Sc2Co2MnCuGe4 (C222)

This crystal was built from ScCoFeGe2 (I-4m2) by replacing 50% of the Fe by Mn in an ordered pattern, then replacing Fe by Cu.

The geometry is from r2SCAN (our DFT code, 500 eV cutoff) under symmetry constraints. Values from PBEsol (our DFT code) and the machine-learned potential MACE-MPA-0 follow a separate relaxation.

Computing times, on virtual CPUs of a shared AMD EPYC server
Method | k-points | One run
r2SCAN (our DFT code) | 7×6×7 | 2.2 min on 2 CPUs
PBEsol (our DFT code) | 7×6×7 | 2.6 min on 1 CPU
SCAN (VASP) | 7×6×7 | not given
MACE-MPA-0 | n/a | under 1 s on 1 CPU
PBEsol+DMFT (w2dynamics) | 8×6×8 | not given
One run is the wall time to compute the 10-atom cell from scratch, at fixed geometry with those k-points, plus any analysis of its bands, orbitals and charges, which differs between methods. DMFT's k-points and times are for primitive cells, which can have fewer atoms, and one run covers its bands and all the iterations of its loop.

r2SCAN tends to overstate a metal's moments. The formation energy's elemental references include antiferromagnetic fcc Mn. The density of states is a broadened average over interpolated bands, and can be 20% or more from the value at the Fermi level itself. Bulk Sc2Co2MnCuGe4 was computed with parallel spins. At its relaxed geometry under PBEsol, the lower of two antiparallel starts ends about 40 meV per magnetic atom higher, and no other order was tried. That test may not hold for r2SCAN, which finds much larger moments.

Property | Method and value
Formation energy (eV/atom) | r2SCAN gives −0.429, PBEsol gives −0.481, MACE-MPA-0 gives −0.440
Spin moment per atom (μB) | r2SCAN gives 0.59, PBEsol gives 0.24
Volume per atom (Å³) | r2SCAN gives 15.51, PBEsol gives 14.78, MACE-MPA-0 gives 15.35
Bulk modulus (GPa) | PBEsol gives 138, MACE-MPA-0 gives 113
Density of states at E_F (states/eV per atom) | r2SCAN gives 0.47, PBEsol gives 0.60

It has no band gap in r2SCAN. Dynamical mean-field theory (PBEsol+DMFT in w2dynamics; U = 7.3 eV and J = 0.88 eV on Co d; U = 6 eV and J = 0.76 eV on Mn d) describes the paramagnet at 600 K. Such results depend on U and J. The paramagnet is a bad metal, in which d electrons of Mn scatter too strongly to form quasiparticles, so it has no mass enhancement. It has unscreened d moments of up to 2.6 μB.

At 0 K, r2SCAN finds no imaginary vibration at the zone centre.

The crystal is orthorhombic (C222). Its primitive cell in POSCAR format:
Sc2Co2MnCuGe4
1.0
3.8539 3.8539 0
3.8541 -3.8541 0
-1.927 -1.927 -5.2218
Sc Mn Cu Co Ge
2 1 1 2 4
Direct
0 0.0035 0
0.5 0.4965 0
0 0.25 0.5
0.5 0.75 0.5
0.5 0.25 0.5
0 0.75 0.5
0.6155 0.996 0.2302
0.1148 0.504 0.2302
0.8852 0.504 0.7698
0.3845 0.996 0.7698